Relaxed structures: Ca3V2O8

The amount of K in Ca3V2O8 was varied, by putting it in place of one Ca atom (site 1 of 2) in cells of 52 and 26 atoms. In each cell the atoms and the lattice relaxed.

Ca3V2O8 (C2/m), relaxed in PBEsol:
{"group": "C2/m", "cell": {"a": 9.836, "b": 5.474, "c": 6.777, "beta": 114.11}, "sites": [["Ca", "2a", 0, 0, 0], ["Ca", "4i", 0.1737, 0, 0.5837], ["O", "4i", 0.1826, 0.5, 0.064], ["O", "4i", 0.2438, 0.5, 0.694], ["O", "8j", 0.0033, 0.2392, 0.7061], ["V", "4i", 0.1072, 0.5, 0.793]]}

K substituting for Ca (site 1 of 2) in Ca3V2O8 (C2/m), 8.33% K, spin-polarized, relaxed in PBEsol:
{"group": "C2/m", "cell": {"a": 13.57, "b": 10.971, "c": 9.991, "beta": 114.01}, "sites": [["Ca", "2b", 0, 0.5, 0], ["Ca", "4h", 0, 0.2577, 0.5], ["Ca", "4i", 0.2066, 0.5, 0.829], ["Ca", "4i", 0.2097, 0, 0.8252], ["Ca", "8j", 0.2082, 0.24, 0.3296], ["K", "2a", 0, 0, 0], ["O", "4i", 0.0308, 0, 0.6895], ["O", "4i", 0.0317, 0.5, 0.6774], ["O", "4i", 0.147, 0.5, 0.2467], ["O", "4i", 0.1691, 0, 0.2788], ["O", "8j", 0.0308, 0.2395, 0.1836], ["O", "8j", 0.1404, 0.381, 0.9911], ["O", "8j", 0.1444, 0.1298, 0.5016], ["O", "8j", 0.1472, 0.368, 0.485], ["O", "8j", 0.152, 0.262, 0.751], ["O", "8j", 0.1615, 0.1247, 0.9903], ["V", "4i", 0.1032, 0.5, 0.3862], ["V", "4i", 0.1047, 0, 0.3971], ["V", "8j", 0.1047, 0.2505, 0.8875]]}

K substituting for Ca (site 1 of 2) in Ca3V2O8 (C2/m), 16.7% K, spin-polarized, relaxed in PBEsol:
{"group": "C2/m", "cell": {"a": 10.085, "b": 5.472, "c": 13.291, "beta": 109.65}, "sites": [["Ca", "2d", 0, 0.5, 0.5], ["Ca", "4i", 0.115, 0.5, 0.7924], ["Ca", "4i", 0.1272, 0, 0.2933], ["K", "2a", 0, 0, 0], ["O", "4i", 0.0947, 0, 0.8328], ["O", "4i", 0.1048, 0.5, 0.3489], ["O", "4i", 0.1525, 0, 0.4672], ["O", "4i", 0.1624, 0.5, 0.9752], ["O", "8j", 0.1504, 0.2613, 0.6413], ["O", "8j", 0.1697, 0.2453, 0.1602], ["V", "4i", 0.2124, 0, 0.6011], ["V", "4i", 0.2248, 0.5, 0.1117]]}
